Relaxed structures: Na2LiAlH6

A uniaxial stress strained Na2LiAlH6 along [110]. Positive strain is tensile. The atoms and the rest of the lattice relaxed, so that the only stress is the imposed one.

Na2LiAlH6 (Fm-3m), relaxed in PBEsol (VASP):
{"group": "Fm-3m", "cell": {"a": 7.281}, "sites": [["Al", "4a", 0, 0, 0], ["H", "24e", 0, 0, 0.2403], ["Li", "4b", 0, 0, 0.5], ["Na", "8c", 0.25, 0.25, 0.25]]}

Na2LiAlH6 (Fm-3m), -2% uniaxial strain along [110], relaxed in PBEsol (VASP):
{"group": "Immm", "cell": {"a": 5.045, "b": 5.159, "c": 7.319}, "sites": [["Al", "2a", 0, 0, 0], ["H", "4i", 0, 0, 0.2399], ["H", "8n", 0.2427, 0.2398, 0], ["Li", "2c", 0, 0, 0.5], ["Na", "4j", 0, 0.5, 0.2496]]}

Na2LiAlH6 (Fm-3m), -1% uniaxial strain along [110], relaxed in PBEsol (VASP):
{"group": "Immm", "cell": {"a": 5.097, "b": 5.153, "c": 7.3}, "sites": [["Al", "2a", 0, 0, 0], ["H", "4i", 0, 0, 0.2401], ["H", "8n", 0.2415, 0.24, 0], ["Li", "2c", 0, 0, 0.5], ["Na", "4j", 0, 0.5, 0.2498]]}

Na2LiAlH6 (Fm-3m), +1% uniaxial strain along [110], relaxed in PBEsol (VASP):
{"group": "Immm", "cell": {"a": 5.144, "b": 5.199, "c": 7.262}, "sites": [["Al", "2a", 0, 0, 0], ["H", "4i", 0, 0, 0.2405], ["H", "8n", 0.2405, 0.2391, 0], ["Li", "2c", 0, 0, 0.5], ["Na", "4j", 0, 0.5, 0.2499]]}

Na2LiAlH6 (Fm-3m), +2% uniaxial strain along [110], relaxed in PBEsol (VASP):
{"group": "Immm", "cell": {"a": 5.139, "b": 5.251, "c": 7.244}, "sites": [["Al", "2a", 0, 0, 0], ["H", "4i", 0, 0, 0.2407], ["H", "8n", 0.2407, 0.2379, 0], ["Li", "2c", 0, 0, 0.5], ["Na", "4j", 0, 0.5, 0.2498]]}

Na2LiAlH6 (Fm-3m), +2% uniaxial strain along [110], other dimensions held, relaxed in PBEsol (VASP):
{"group": "Immm", "cell": {"a": 5.148, "b": 5.251, "c": 7.28}, "sites": [["Al", "2a", 0, 0, 0], ["H", "4i", 0, 0, 0.2401], ["H", "8n", 0.2405, 0.2378, 0], ["Li", "2c", 0, 0, 0.5], ["Na", "4j", 0, 0.5, 0.2499]]}
